Relaxed structures: Mg2CdGeO4

In Mg2CdGeO4, every O atom was replaced by S or Se. Each began in the structure of Mg2CdGeO4, and the atoms and the lattice relaxed within its symmetry.

Mg2CdGeO4 (Cm), unstable to distortion according to a learned potential, relaxed in rev-vdW-DF2 (VASP):
{"group": "Cm", "cell": {"a": 4.369, "b": 4.264, "c": 10.952, "beta": 91.39}, "sites": [["Cd", "2a", 0.258, 0, 0.7635], ["Ge", "2a", 0.3197, 0.5, 0.0121], ["Mg", "2a", 0.2239, 0.5, 0.2789], ["Mg", "2a", 0.2367, 0, 0.4702], ["O", "2a", 0.2268, 0, 0.2866], ["O", "2a", 0.2378, 0.5, 0.4843], ["O", "2a", 0.2389, 0, 0.9753], ["O", "2a", 0.2583, 0.5, 0.8122]]}
